Relaxed structures: SiO2

In SiO2, one O atom in 16 was replaced by Ge, Se or Br. All runs used one cell of 24 atoms, in which the atoms and the lattice relaxed.

SiO2 (I-42d), relaxed in r2SCAN+D3(BJ)-ATM:
{"group": "I-42d", "cell": {"a": 4.89, "c": 7.299}, "sites": [["O", "8d", 0.1068, 0.75, 0.125], ["Si", "4a", 0, 0, 0]]}

SiO2 (I-42d), relaxed in HISS:
{"group": "I-42d", "cell": {"a": 5.04, "c": 7.318}, "sites": [["O", "8d", 0.0745, 0.75, 0.125], ["Si", "4a", 0, 0, 0]]}

Ge substituting for O in SiO2 (I-42d), 1 in 16, relaxed in HSE06:
24
Lattice="5.3647 5.1373 0.0528 -5.1268 4.8944 -0.1037 0.2499 4.984 7.2306" pbc="T T T"
Si -0.058 5.093 -0.008
O -0.678 1.43 0.475
O -0.041 6.494 0.799
O -0.002 3.894 1.057
O 0.187 9.039 1.192
Si 0.005 2.379 1.631
Ge -2.986 6.188 1.907
Si 0.417 7.599 1.879
O 1.958 7.41 2.306
O 4.451 7.466 3.031
O -0.441 7.518 3.243
Si 2.941 7.647 3.566
Si -2.01 7.437 3.71
O 2.716 9.149 4.144
O -2.391 8.929 4.222
O 2.65 6.616 4.764
O -2.154 6.438 4.993
Si -2.439 10.06 5.364
Si 2.882 10.058 5.479
O -3.796 9.869 6.208
O -1.133 9.984 6.311
O 1.501 10.004 6.29
O 4.11 9.492 6.366
Si 5.344 10.077 7.237

Ge substituting for O in SiO2 (I-42d), 1 in 16, relaxed in PBEsol:
24
Lattice="5.3882 5.1181 -0.0054 -5.0668 4.7901 -0.0648 0.2262 4.9113 7.1477" pbc="T T T"
Si -0.024 4.999 0
O -0.705 1.453 0.46
O -0.103 6.431 0.773
O 0.173 3.84 1.107
O 0.278 8.962 1.197
Si 0.074 2.302 1.653
Ge -2.865 5.913 1.899
Si 0.456 7.497 1.863
O 2.017 7.242 2.223
O 4.519 7.419 2.997
O -0.361 7.431 3.263
Si 2.984 7.581 3.486
Si -1.969 7.323 3.639
O 2.693 9.126 3.976
O -2.404 8.844 4.066
O 2.693 6.62 4.758
O -2.15 6.399 4.991
Si -2.417 9.9 5.295
Si 2.874 9.987 5.364
O -3.793 9.71 6.123
O 4.09 9.361 6.24
O 1.483 9.929 6.164
O -1.137 9.691 6.268
Si 5.326 9.998 7.09

Ge substituting for O in SiO2 (I-42d), 1 in 16, relaxed in r2SCAN:
24
Lattice="5.3881 5.1065 0.0497 -5.1027 4.8164 -0.0874 0.2615 4.9399 7.1315" pbc="T T T"
Si -0.046 5.03 0.007
O -0.655 1.462 0.427
O -0.026 6.471 0.744
O 0.025 3.89 1.139
O 0.206 8.991 1.251
Si 0.037 2.343 1.637
Ge -2.918 6.079 1.86
Si 0.457 7.521 1.871
O 2.013 7.316 2.245
O 4.497 7.343 3.028
O -0.369 7.383 3.254
Si 2.979 7.582 3.516
Si -1.964 7.353 3.651
O 2.765 9.115 4.028
O -2.342 8.875 4.084
O 2.636 6.616 4.758
O -2.183 6.409 4.969
Si -2.413 9.94 5.291
Si 2.901 9.977 5.403
O -3.772 9.681 6.116
O -1.106 9.818 6.231
O 1.519 9.858 6.201
O 4.13 9.403 6.283
Si 5.371 10.007 7.134

Ge substituting for O in SiO2 (I-42d), 1 in 16, relaxed in r2SCAN+D3(BJ)-ATM:
24
Lattice="5.4026 5.0717 0.0446 -5.0825 4.7476 -0.0687 0.2633 4.8987 7.0458" pbc="T T T"
Si -0.034 4.966 0.019
O -0.641 1.477 0.397
O -0.017 6.431 0.709
O 0.063 3.869 1.192
O 0.231 8.928 1.286
Si 0.055 2.307 1.642
Ge -2.873 5.982 1.829
Si 0.482 7.442 1.865
O 2.043 7.22 2.206
O 4.52 7.255 3.019
O -0.328 7.279 3.255
Si 3 7.52 3.476
Si -1.937 7.282 3.605
O 2.786 9.073 3.937
O -2.316 8.817 3.982
O 2.636 6.601 4.747
O -2.206 6.378 4.942
Si -2.397 9.83 5.236
Si 2.908 9.901 5.337
O -3.759 9.534 6.04
O 1.526 9.734 6.121
O 4.14 9.318 6.204
O -1.09 9.664 6.167
Si 5.384 9.934 7.039

Ge substituting for O in SiO2 (I-42d), 1 in 16, relaxed in HISS:
24
Lattice="5.3325 5.1345 0.0559 -5.1232 4.92 -0.1136 0.2442 4.99 7.2439" pbc="T T T"
Si -0.073 5.111 -0.017
O -0.68 1.406 0.507
O -0.042 6.481 0.826
O -0.022 3.882 1.004
O 0.174 9.03 1.153
Si -0.01 2.395 1.622
Ge -3.015 6.256 1.922
Si 0.4 7.614 1.873
O 1.927 7.44 2.323
O 4.415 7.504 3.019
O -0.473 7.561 3.219
Si 2.916 7.654 3.572
Si -2.017 7.456 3.723
O 2.685 9.126 4.19
O -2.404 8.918 4.28
O 2.648 6.585 4.732
O -2.131 6.424 4.97
Si -2.449 10.088 5.371
Si 2.855 10.062 5.491
O -3.807 9.935 6.211
O -1.151 10.039 6.32
O 1.476 10.048 6.297
O 4.073 9.511 6.388
Si 5.308 10.076 7.255

Se substituting for O in SiO2 (I-42d), 1 in 16, relaxed in HSE06:
24
Lattice="5.1247 4.9827 0.1201 -5.1247 4.9827 -0.1201 0.1773 4.9827 7.4684" pbc="T T T"
O -0.694 1.27 0.701
O 0.332 3.707 0.78
O 0.4 8.78 0.931
O -0.308 6.254 1.019
Si -0.157 2.46 1.665
Si 0.086 7.538 1.904
Se -3.777 6.272 2.711
O 1.348 7.179 2.831
O 3.813 7.965 2.774
O -1.117 7.965 2.887
Si 2.609 7.538 3.758
Si -2.272 7.442 3.876
O 3.003 6.254 4.643
O 2.295 8.78 4.731
O -1.735 6.252 4.84
O -2.762 8.689 4.761
Si -2.425 10.051 5.567
Si 2.782 9.943 5.732
O -3.748 10.411 6.42
O -1.126 9.839 6.505
O 3.999 9.364 6.625
O 1.496 10.411 6.59
Si 0.173 10.051 7.443
Si 5.216 9.943 7.518

Se substituting for O in SiO2 (I-42d), 1 in 16, relaxed in PBEsol:
24
Lattice="5.0895 4.9532 0.1209 -5.0895 4.9532 -0.1209 0.1769 4.9532 7.4769" pbc="T T T"
O -0.735 1.263 0.713
O 0.396 3.677 0.784
O 0.447 8.728 0.924
O -0.365 6.213 1.025
Si -0.143 2.442 1.678
Si 0.08 7.494 1.905
Se -3.751 6.178 2.713
O 1.339 7.089 2.834
O 3.797 7.973 2.782
O -1.12 7.973 2.886
Si 2.597 7.494 3.763
Si -2.269 7.395 3.87
O 3.042 6.213 4.643
O 2.231 8.728 4.744
O -1.677 6.216 4.835
O -2.808 8.63 4.763
Si -2.41 9.986 5.569
Si 2.764 9.891 5.738
O -3.725 10.408 6.423
O -1.118 9.716 6.512
O 3.972 9.273 6.633
O 1.489 10.408 6.601
Si 5.18 9.891 7.528
Si 0.175 9.986 7.456

Se substituting for O in SiO2 (I-42d), 1 in 16, relaxed in r2SCAN:
24
Lattice="5.0733 4.931 0.1374 -5.0733 4.931 -0.1374 0.2009 4.931 7.4619" pbc="T T T"
O -0.73 1.243 0.724
O 0.382 3.65 0.758
O 0.444 8.675 0.905
O -0.35 6.174 1.041
Si -0.146 2.432 1.666
Si 0.091 7.461 1.902
Se -3.73 6.172 2.695
O 1.344 7.074 2.833
O 3.791 7.942 2.787
O -1.103 7.942 2.878
Si 2.597 7.461 3.763
Si -2.24 7.363 3.862
O 3.037 6.174 4.624
O -1.656 6.174 4.804
O -2.768 8.581 4.77
O 2.243 8.675 4.761
Si -2.382 9.947 5.551
Si 2.776 9.841 5.738
O -3.695 10.368 6.395
O -1.093 9.703 6.495
O 3.981 9.236 6.632
O 1.51 10.368 6.594
Si 0.197 9.947 7.439
Si 5.185 9.841 7.527

Se substituting for O in SiO2 (I-42d), 1 in 16, relaxed in r2SCAN+D3(BJ)-ATM:
24
Lattice="5.0258 4.8861 0.1444 -5.0258 4.8861 -0.1444 0.2098 4.8861 7.4476" pbc="T T T"
O 0.419 3.61 0.752
O 4.275 6.115 0.877
O 0.473 8.591 0.891
O -0.382 6.112 1.046
Si -0.136 2.41 1.667
Si 0.091 7.393 1.897
Se -3.691 6.087 2.685
O 1.335 6.981 2.829
O 3.764 7.907 2.791
O -1.094 7.907 2.867
Si -2.219 7.297 3.847
Si 2.579 7.393 3.761
O 3.052 6.112 4.612
O -1.605 6.115 4.781
O -2.775 8.496 4.761
O 2.197 8.591 4.767
Si -2.352 9.855 5.535
Si 2.76 9.754 5.73
O 1.372 5.428 6.52
O -1.073 9.578 6.481
O 3.953 9.13 6.625
O 1.508 10.314 6.586
Si 0.207 9.855 7.426
Si 5.146 9.754 7.52

Se substituting for O in SiO2 (I-42d), 1 in 16, relaxed in HISS:
24
Lattice="5.1286 4.9859 0.113 -5.1286 4.9859 -0.113 0.1674 4.9859 7.4531" pbc="T T T"
O -0.669 1.276 0.69
O 0.301 3.717 0.788
O 0.371 8.792 0.939
O -0.279 6.265 1.007
Si -0.162 2.461 1.66
Si 0.084 7.544 1.9
Se -3.784 6.296 2.71
O 1.345 7.209 2.823
O 3.812 7.935 2.764
O -1.122 7.935 2.882
Si 2.606 7.544 3.746
Si -2.277 7.447 3.873
O 2.968 6.265 4.639
O -2.74 8.703 4.746
O 2.319 8.792 4.707
O -1.77 6.262 4.843
Si -2.433 10.059 5.56
Si 2.775 9.948 5.717
O -3.757 10.382 6.414
O -1.136 9.869 6.493
O 3.993 9.389 6.606
O 1.485 10.382 6.572
Si 0.162 10.059 7.426
Si 5.211 9.948 7.495

Br substituting for O in SiO2 (I-42d), 1 in 16, spin-polarized, relaxed in HSE06:
24
Lattice="5.2629 4.9873 0.2997 -5.2629 4.9873 -0.2997 0.4443 4.9873 7.5622" pbc="T T T"
O -0.204 3.624 0.275
O 0.388 8.662 0.884
O 4.441 6.068 0.979
O -0.129 6.112 1.206
Si -0.339 2.461 1.378
Si 0.206 7.488 1.976
Br -3.781 7.099 2.611
O 3.9 7.947 2.813
O 1.482 7.249 2.911
O -0.935 7.947 3.009
Si 2.758 7.488 3.845
Si -1.959 7.448 4.144
O 3.094 6.112 4.616
O -1.476 6.068 4.842
O 2.577 8.662 4.937
O -2.094 8.611 5.247
Si -2.213 10.17 5.633
Si 3.112 9.812 5.934
O -3.657 10.358 6.355
O -0.927 10.559 6.542
O 1.803 10.358 6.729
O 4.336 9.231 6.842
Si 0.359 10.17 7.451
Si 5.56 9.812 7.749

Br substituting for O in SiO2 (I-42d), 1 in 16, spin-polarized, relaxed in PBEsol:
24
Lattice="5.2397 4.963 0.3204 -5.2397 4.963 -0.3204 0.4716 4.963 7.5705" pbc="T T T"
O -0.154 3.581 0.245
O 0.431 8.616 0.869
O 4.363 6.022 1.021
O -0.167 6.07 1.232
Si -0.322 2.437 1.38
Si 0.21 7.457 1.982
Br -3.753 6.993 2.599
O 3.903 7.969 2.83
O 1.487 7.183 2.919
O -0.929 7.969 3.008
Si 2.764 7.457 3.856
Si -1.944 7.4 4.138
O 3.14 6.07 4.606
O -1.39 6.022 4.817
O 2.543 8.616 4.969
O -2.112 8.544 5.273
Si -2.186 10.126 5.626
Si 3.13 9.766 5.95
O -3.635 10.373 6.339
O -0.897 10.508 6.544
O 1.841 10.373 6.749
O 4.342 9.15 6.864
Si 0.391 10.126 7.462
Si 5.555 9.766 7.779

Br substituting for O in SiO2 (I-42d), 1 in 16, spin-polarized, relaxed in r2SCAN:
24
Lattice="5.2204 4.9307 0.331 -5.2204 4.9307 -0.331 0.487 4.9307 7.5409" pbc="T T T"
O -0.18 3.558 0.219
O 0.432 8.547 0.858
O 4.355 5.974 1.037
O -0.168 6.02 1.237
Si -0.33 2.429 1.359
Si 0.216 7.402 1.978
Br -3.733 6.986 2.58
O 3.886 7.921 2.818
O 1.488 7.131 2.911
O -0.911 7.921 3.003
Si 2.76 7.402 3.843
Si -1.915 7.359 4.131
O 3.143 6.02 4.584
O -1.379 5.974 4.784
O 2.543 8.547 4.963
O -2.065 8.489 5.271
Si -2.157 10.067 5.602
Si 3.131 9.694 5.935
O -3.608 10.305 6.299
O -0.879 10.467 6.515
O 1.85 10.305 6.732
O 4.341 9.088 6.847
Si 0.399 10.067 7.429
Si 5.552 9.694 7.758

Br substituting for O in SiO2 (I-42d), 1 in 16, spin-polarized, relaxed in r2SCAN+D3(BJ)-ATM:
24
Lattice="5.1832 4.8864 0.3485 -5.1832 4.8864 -0.3485 0.5103 4.8864 7.5188" pbc="T T T"
O -0.162 3.512 0.19
O 0.459 8.462 0.843
O 4.293 5.906 1.067
Si -0.322 2.404 1.349
O -0.19 5.954 1.252
Si 0.221 7.335 1.976
Br -3.696 6.893 2.558
O 3.871 7.888 2.82
O 1.487 7.046 2.907
O -0.897 7.888 2.993
Si 2.754 7.335 3.838
Si -1.887 7.29 4.116
O 3.164 5.954 4.561
O -1.319 5.906 4.746
O 2.515 8.462 4.97
O -2.047 8.399 5.275
Si -2.12 9.984 5.576
Si 3.135 9.604 5.927
O -0.849 10.389 6.492
O 1.611 5.364 6.608
O 1.873 10.25 6.724
O 4.334 8.982 6.84
Si 0.422 9.984 7.408
Si 5.533 9.604 7.753

Br substituting for O in SiO2 (I-42d), 1 in 16, spin-polarized, relaxed in HISS:
24
Lattice="5.2657 4.9952 0.2881 -5.2657 4.9952 -0.2881 0.4286 4.9952 7.551" pbc="T T T"
O -0.226 3.644 0.297
O 0.356 8.682 0.897
O 4.478 6.09 0.952
O -0.104 6.135 1.184
Si -0.341 2.467 1.376
Si 0.203 7.499 1.972
Br -3.789 7.153 2.616
O 3.897 7.913 2.802
O 1.477 7.286 2.904
O -0.942 7.913 3.006
Si 2.752 7.499 3.835
Si -1.971 7.462 4.143
O 3.058 6.135 4.624
O -1.524 6.09 4.855
O 2.598 8.682 4.911
O -2.085 8.639 5.222
Si -2.226 10.184 5.633
Si 3.098 9.827 5.919
O -3.663 10.336 6.361
O -0.941 10.566 6.535
O 1.78 10.336 6.709
O 4.324 9.268 6.823
Si 0.343 10.184 7.438
Si 5.551 9.827 7.727
